Relaxed structures: YScO3

In YScO3, every Sc atom was replaced by Al, In or Lu. Each began in the structure of YScO3, and the atoms and the lattice relaxed within its symmetry.

YScO3 (R32), relaxed in PBEsol (VASP):
{"group": "R32", "cell": {"a": 5.552, "c": 14.481}, "sites": [["O", "9d", 0, 0.2795, 0], ["O", "9e", 0, 0.6881, 0.5], ["Sc", "6c", 0, 0, 0.1056], ["Y", "6c", 0, 0, 0.3906]]}

YScO3 (R32), relaxed in vdW-DF-cx (SIESTA):
{"group": "R32", "cell": {"a": 5.578, "c": 14.435}, "sites": [["O", "9d", 0, 0.2784, 0], ["O", "9e", 0, 0.6877, 0.5], ["Sc", "6c", 0, 0, 0.1064], ["Y", "6c", 0, 0, 0.3895]]}

YAlO3 (R32), relaxed in vdW-DF-cx (SIESTA):
{"group": "R32", "cell": {"a": 5.376, "c": 13.746}, "sites": [["Al", "6c", 0, 0, 0.1031], ["O", "9d", 0, 0.2642, 0], ["O", "9e", 0, 0.6592, 0.5], ["Y", "6c", 0, 0, 0.3879]]}

YInO3 (R32), relaxed in vdW-DF-cx (SIESTA):
{"group": "R32", "cell": {"a": 5.665, "c": 14.981}, "sites": [["In", "6c", 0, 0, 0.107], ["O", "9d", 0, 0.2891, 0], ["O", "9e", 0, 0.7009, 0.5], ["Y", "6c", 0, 0, 0.3905]]}

YLuO3 (R32), relaxed in PBEsol (VASP):
{"group": "R32", "cell": {"a": 5.689, "c": 14.858}, "sites": [["Lu", "6c", 0, 0, 0.1076], ["O", "9d", 0, 0.2884, 0], ["O", "9e", 0, 0.7025, 0.5], ["Y", "6c", 0, 0, 0.3913]]}

YLuO3 (R32), relaxed in vdW-DF-cx (SIESTA):
{"group": "R32", "cell": {"a": 5.717, "c": 14.836}, "sites": [["Lu", "6c", 0, 0, 0.1085], ["O", "9d", 0, 0.2876, 0], ["O", "9e", 0, 0.703, 0.5], ["Y", "6c", 0, 0, 0.3903]]}

YInO3 (R32), held on the lattice of YScO3, relaxed in PBEsol (VASP):
{"group": "R32", "cell": {"a": 5.552, "c": 14.482}, "sites": [["In", "6c", 0, 0, 0.1076], ["O", "9d", 0, 0.2868, 0], ["O", "9e", 0, 0.6985, 0.5], ["Y", "6c", 0, 0, 0.3898]]}

YInO3 (R32), held on the lattice of YScO3, relaxed in vdW-DF-cx (SIESTA):
{"group": "R32", "cell": {"a": 5.578, "c": 14.429}, "sites": [["In", "6c", 0, 0, 0.1092], ["O", "9d", 0, 0.2867, 0], ["O", "9e", 0, 0.7021, 0.5], ["Y", "6c", 0, 0, 0.3881]]}
